Relaxed structures: Co

Films of Co with (110) faces were cut to different thicknesses. Each has the bulk's composition, and bare surfaces. The in-plane lattice was held at the bulk's, and all atoms relaxed.

The (110) surface of Co (Fm-3m), 7.3 Å film, spin-polarized, relaxed in PBEsol (VASP):
6
Lattice="2.4481 0 0 0 3.4621 0 0 0 19.1202" pbc="T T F"
Co 1.224 1.731 6.621
Co 0 0 7.677
Co 1.224 1.731 8.954
Co 0 0 10.166
Co 1.224 1.731 11.443
Co 0 0 12.499
